Crystal record: AgMnZrO4 (Imma)

The starting structure is that of LiCrTiO4 (Imma), with Cr replaced by Mn, Li replaced by Ag, and Ti replaced by Zr.

VASP relaxed the atoms and the lattice in PBE+U, with PBE PAW potentials (O, Mn_pv, Zr_sv, Ag), a 520 eV cutoff, Gaussian smearing of 0.05 eV, U = 3.9 eV on Mn d and 5×5×5 k-points along the computed cell's own vectors. r2SCAN was run once at that geometry, with no U, from the same starting spins. The spins are collinear and spin–orbit coupling is left out, so no moment has an orbital part. An atom's moment is the part within a sphere round it, so the atoms' moments needn't add up to the cell's. In a test, such moments on V to Ni lay typically 0.2 to 0.4 μB from measured ordered moments. In a test, a search of spin orders like the one below ended with antiparallel spins for three in four known antiferromagnets, and with parallel ones for seven in eight ferromagnets.

Computing times, on virtual CPUs of a shared Intel Xeon server
Method | k-points | Work | Runs | Total CPU time
PBE+U (VASP) | 5×5×5 | 1 cell of 14 atoms, relaxed | 7 | 3.4 h
r2SCAN (VASP) | 5×5×5 | 1 cell of 14 atoms, fixed geometry | 1 | 60 min
A total includes any relaxation, mostly from another method's geometry, and further runs for band edges, spin states, other properties or references, whose cells and meshes can differ.

The PBE+U formation energy is against the pure elements, each relaxed by the same method but with no U on Mn. It includes the fitted corrections of Wang et al. (2021) that the Materials Project uses: −0.687 eV for each O and −1.668 eV for each Mn. In a test on known compounds, such values lay typically 0.05 eV per atom from measured enthalpies, and over 0.18 in one case of ten. It doesn't show whether the crystal is stable against other compounds.

Net spin moment of the 14-atom cell: PBE+U gives 0.00 μB, r2SCAN gives 0.00 μB
Formation energy: PBE+U gives −2.350 eV/atom
Volume: PBE+U gives 13.49 Å³ per atom

In PBE+U the state given has antiparallel spins that cancel, and a gap at the computed k-points. Its spins started with sizes of 5 μB on Mn. The crystal was first relaxed from a start with parallel spins, and two other patterns of signs were then tried at that geometry. The lower lay 23 meV per atom of Mn below the first state, so it was relaxed in its turn and is the one given. The first had parallel spins, with a net moment of 8.00 μB for this cell. An order that wasn't tried may lie lower. The relaxation kept the symmetry of the atoms and their starting spins. Any distortions of under 0.02 Å were then averaged out.

The crystal is orthorhombic (Imma). Its 14-atom cell in JSON:
{"lattice_angstrom": [[-3.2593, 2.9984, 4.8319], [3.2593, -2.9984, 4.8319], [3.2593, 2.9984, -4.8319]], "species": ["O", "O", "O", "O", "O", "O", "O", "O", "Mn", "Mn", "Zr", "Zr", "Ag", "Ag"], "fractional": [[0.2859, 0.2574, 0.0285], [0.7289, 0.2574, 0.4715], [0.2711, 0.7426, 0.5285], [0.7141, 0.7426, 0.9715], [0.7238, 0.2762, 0.0524], [0.7238, 0.6713, 0.4476], [0.2762, 0.7238, 0.9476], [0.2762, 0.3287, 0.5524], [0.5, 0.5, 0.0], [0.0, 0.5, 0.5], [0.5, 0.5, 0.5], [0.5, 0.0, 0.0], [0.844, 0.094, 0.75], [0.156, 0.906, 0.25]]}

Spin moments in μB, in the same order of atoms:
PBE+U: 0.03 −0.03 −0.03 0.03 0.00 0.00 0.00 0.00 3.93 −3.93 0.00 0.00 0.00 0.00
r2SCAN: 0.04 −0.04 −0.04 0.04 0.00 0.00 0.00 0.00 3.76 −3.76 0.00 0.00 0.00 0.00